Relaxed structures: Sc2Ga3AlN6

One point defect at a time was put into Sc2Ga3AlN6: N vacancy (next to 2 Al, 2 Ga and 2 Sc); Sc vacancy; Ga vacancy (site 2 of 2). The perfect cell has 24 atoms. Its lattice was held, and the atoms relaxed.

Sc2Ga3AlN6 (P2/m), relaxed in r2SCAN (VASP):
{"group": "P2/m", "cell": {"a": 4.343, "b": 4.332, "c": 6.767, "beta": 108.72}, "sites": [["Al", "1a", 0, 0, 0], ["Ga", "1e", 0.5, 0.5, 0], ["Ga", "2m", 0.3356, 0, 0.6709], ["N", "1b", 0, 0.5, 0], ["N", "1d", 0.5, 0, 0], ["N", "2m", 0.1616, 0, 0.3231], ["N", "2n", 0.338, 0.5, 0.676], ["Sc", "2n", 0.1647, 0.5, 0.3295]]}

Sc2Ga3AlN6 (started in P2/m), relaxed in PBEsol (VASP) (doubtful: it relaxed to a cell whose proportions differ from the given one's by over 8%):
{"group": "Cmmm", "cell": {"a": 4.332, "b": 12.778, "c": 4.322}, "sites": [["Al", "2a", 0, 0, 0], ["Ga", "2c", 0, 0.5, 0.5], ["Ga", "4i", 0, 0.3348, 0], ["N", "2b", 0, 0.5, 0], ["N", "2d", 0, 0, 0.5], ["N", "4i", 0, 0.1619, 0], ["N", "4j", 0, 0.3374, 0.5], ["Sc", "4j", 0, 0.165, 0.5]]}

A neutral N vacancy (next to 2 Al, 2 Ga and 2 Sc) in Sc2Ga3AlN6 (P2/m), 24-atom cell, relaxed in r2SCAN (VASP):
23
Lattice="4.3431 0 4.3316 -4.3431 0 4.3316 2.1716 -6.4092 0" pbc="T T T"
Ga 4.33 -6.406 2.163
N -0.02 -4.286 2.165
Sc 2.158 -4.329 2.163
Sc 0.026 -2.097 2.164
N 2.158 -2.148 2.163
Ga -1.91 -0.011 2.161
N -2.208 -4.44 4.337
N 2.139 -4.437 4.321
Ga 4.352 -4.35 4.334
Ga 0.007 -4.35 4.323
Ga -2.166 -2.063 4.326
Ga 2.178 -2.066 4.331
N -0.029 -1.98 4.319
N 4.314 -1.979 4.34
N -2.253 -0.003 4.32
N 2.088 -0.005 4.339
Al 0.066 -0.004 4.548
N -0.02 -4.317 6.493
Sc 2.176 -4.254 6.495
Sc -0.022 -2.158 6.495
N 2.155 -2.079 6.496
N -0.12 -0.003 6.494
Al 0.065 -0.004 8.441

A neutral N vacancy (next to 2 Al, 2 Ga and 2 Sc) in Sc2Ga3AlN6 (P2/m), 24-atom cell, relaxed in PBEsol (VASP) (doubtful: it relaxed to a cell whose proportions differ from the given one's by over 8%):
23
Lattice="4.332 0 4.3218 -4.332 0 4.3218 2.166 -6.389 0" pbc="T T T"
Ga 4.309 -6.384 2.159
N -0.019 -4.266 2.158
Sc 2.155 -4.307 2.158
N 2.156 -2.15 2.158
Sc 0.026 -2.101 2.158
Ga -1.928 -0.012 2.158
N -2.194 -4.41 4.329
N 2.138 -4.409 4.309
Ga 0.004 -4.316 4.315
Ga 4.336 -4.317 4.324
Ga -2.163 -2.08 4.318
Ga 2.169 -2.08 4.321
N -0.023 -1.987 4.307
N 4.31 -1.986 4.331
N -2.228 -0.003 4.31
N 2.102 -0.003 4.328
Al 0.044 -0.004 4.523
N -0.017 -4.297 6.48
Sc 2.171 -4.24 6.48
Sc -0.019 -2.151 6.48
N 2.152 -2.077 6.48
N -0.111 -0.002 6.48
Al 0.045 -0.004 8.437

A neutral Sc vacancy in Sc2Ga3AlN6 (P2/m), 24-atom cell, relaxed in r2SCAN (VASP):
23
Lattice="4.3431 0 4.3316 -4.3431 0 4.3316 2.1716 -6.4092 0" pbc="T T T"
Al 2.144 -6.342 0.116
Ga 4.234 -6.33 2.166
N -0.047 -4.367 2.166
Sc 0.081 -2.238 2.166
N 2.178 -1.928 2.166
Ga -2.136 -0.005 2.166
N -0.028 -0.02 2.166
Al 2.144 -6.342 4.216
N 0.014 -6.39 4.329
N 4.357 -6.39 4.334
N -2.166 -4.325 4.313
Ga -0.009 -4.317 4.333
Ga 4.334 -4.317 4.331
Ga 2.178 -2.177 4.269
N 0.005 -2.08 4.323
N 4.348 -2.08 4.34
N 2.177 -4.325 4.35
Ga -2.165 -2.177 4.394
N 2.233 -6.403 6.497
N 0.05 -4.35 6.497
Sc 2.165 -4.293 6.497
Sc -0.051 -2.142 6.497
N 2.188 -2.095 6.497

A neutral Sc vacancy in Sc2Ga3AlN6 (P2/m), 24-atom cell, relaxed in PBEsol (VASP) (doubtful: it relaxed to a cell whose proportions differ from the given one's by over 8%):
23
Lattice="4.332 0 4.3218 -4.332 0 4.3218 2.166 -6.389 0" pbc="T T T"
Al 2.148 -6.33 0.102
Ga 4.224 -6.307 2.161
N -0.048 -4.343 2.161
Sc 0.08 -2.23 2.161
N 2.171 -1.922 2.161
Ga -2.127 -0.003 2.161
N -0.033 -0.02 2.161
Al 2.148 -6.33 4.219
N 0.006 -6.371 4.318
N 4.338 -6.371 4.326
N -2.163 -4.307 4.302
Ga -0.003 -4.297 4.319
N 2.169 -4.307 4.341
Ga 4.329 -4.297 4.324
Ga 2.173 -2.179 4.256
N 0.004 -2.07 4.314
N 4.336 -2.07 4.33
Ga -2.159 -2.179 4.387
N 2.227 -6.386 6.483
N 0.048 -4.329 6.483
Sc 2.16 -4.279 6.483
Sc -0.052 -2.141 6.483
N 2.183 -2.097 6.483

A neutral Ga vacancy (site 2 of 2) in Sc2Ga3AlN6 (P2/m), 24-atom cell, spin-polarized, relaxed in r2SCAN (VASP):
23
Lattice="4.3431 0 4.3316 -4.3431 0 4.3316 2.1716 -6.4092 0" pbc="T T T"
N 0.003 -4.317 2.196
Sc 2.16 -4.281 2.151
Sc -0.005 -2.114 2.16
Ga -2.149 -0.025 2.185
N -0.014 -0.015 2.21
N 2.163 -2.079 2.305
N 4.171 -6.357 4.332
N 0.04 -6.245 4.332
N -2.222 -4.562 4.332
N 2.348 -4.392 4.332
Ga 4.419 -4.294 4.332
Ga -0.188 -4.192 4.332
N 0.106 -2.138 4.332
Ga 2.175 -2.079 4.332
N 4.224 -1.983 4.332
Al -4.11 -0.063 4.332
Al -0.079 -0.007 4.332
N 2.163 -2.079 6.358
N 0.003 -4.317 6.467
Sc 2.16 -4.281 6.512
Sc -0.005 -2.114 6.504
Ga -2.149 -0.025 6.479
N -0.014 -0.015 6.453

A neutral Ga vacancy (site 2 of 2) in Sc2Ga3AlN6 (P2/m), 24-atom cell, spin-polarized, relaxed in PBEsol (VASP) (doubtful: it relaxed to a cell whose proportions differ from the given one's by over 8%):
23
Lattice="4.332 0 4.3218 -4.332 0 4.3218 2.166 -6.389 0" pbc="T T T"
N 0.002 -4.298 2.209
Sc 2.155 -4.264 2.155
Sc 0.001 -2.109 2.162
Ga -2.16 -0.042 2.23
N 0 -0.013 2.219
N 2.167 -2.089 2.279
N 4.308 -6.363 4.322
N 0.01 -6.215 4.322
N -2.229 -4.514 4.322
N 2.348 -4.372 4.322
Ga 4.399 -4.25 4.322
Ga -0.202 -4.161 4.322
N 0.113 -2.099 4.322
Ga 2.166 -2.105 4.322
N 4.222 -2.015 4.322
Al -4.27 -0.053 4.322
Al -0.035 0 4.322
N 0.002 -4.298 6.435
N 2.167 -2.089 6.364
Ga -2.16 -0.042 6.414
N 0 -0.013 6.425
Sc 2.155 -4.264 6.488
Sc 0.001 -2.109 6.482
